Computed properties of Cu2GeSeS2 (Cc)

This crystal was derived from Cu2GeSe3 (Cc) by replacing 66.7% of the Se by S in an ordered pattern.

The geometry is from r2SCAN (our DFT code, 500 eV cutoff) under symmetry constraints. Values from the hybrid HSE06 (our DFT code) and PBEsol (our DFT code) follow a separate relaxation.

Computing times, on virtual CPUs of a shared AMD EPYC server
Method | k-points | One run
r2SCAN (our DFT code) | 5×5×4 | 2.2 min on 1 CPU
r2SCAN (VASP) | 5×5×4 | not given
PBEsol (our DFT code) | 5×5×4 | 1.7 min on 1 CPU
r2SCAN+D3(BJ)-ATM (our DFT code) | 5×5×4 | 1.7 min on 1 CPU
TM (VASP) | 5×5×4 | not given
HSE12s (our DFT code) | 3×3×3 | 1.9 min on 2 CPUs
HSE06 (our DFT code) | 3×3×3 | 89 s on 2 CPUs
One run is the wall time to compute the 12-atom cell from scratch, at fixed geometry with those k-points, plus any analysis of its bands, orbitals and charges, which differs between methods. Semilocal runs correct the energies, forces and stresses of HSE12s (our DFT code) and HSE06 (our DFT code) for a coarse k-mesh, and a single run's time leaves them out.

The formation energy's elemental references include the S8 molecule. The HSE06 k-mesh is coarse, which can put its gap about 0.1 eV off.

Property | r2SCAN | HSE06 | PBEsol
Band gap (eV) | 0.16 | 0.99 | 0.03
Formation energy (eV/atom) | −0.373 | −0.399 | −0.314
Volume per atom (Å³) | 19.29 | 19.61 | 18.93
Harmonic-mean electron mass (m_e) | n/a | 0.157 | n/a
Harmonic-mean hole mass (m_e) | n/a | 0.33 | n/a

The r2SCAN gap is so narrow that the bands may be crossed or inverted. The hybrid HSE12s in our DFT code disagrees on the band gap, giving 1.28 eV.

At 0 K, the machine-learned potential SevenNet-0+D3(BJ) finds no imaginary vibration at the zone centre. Its r2SCAN energy of mixing from Cu2GeSe3 and Cu2GeS3 in the Cc structure is +11 meV/atom.

data_Cu2GeSeS2
_symmetry_space_group_name_H-M 'Cc'
_symmetry_Int_Tables_number 9
_cell_length_a 6.552
_cell_length_b 11.408
_cell_length_c 6.546
_cell_angle_alpha 90
_cell_angle_beta 108.88
_cell_angle_gamma 90
loop_
_atom_site_label
_atom_site_fract_x
_atom_site_fract_y
_atom_site_fract_z
Cu1 0.4838 0.4058 0.4834
Cu2 0.4845 0.2378 0.0043
Ge1 0.4826 0.0865 0.4812
S1 0.1167 0.4176 0.3644
S2 0.1166 0.7442 0.3703
Se1 0.1047 0.0864 0.372

Ge has 3 S at 2.22 to 2.37 and 1 Se at 2.34 Å.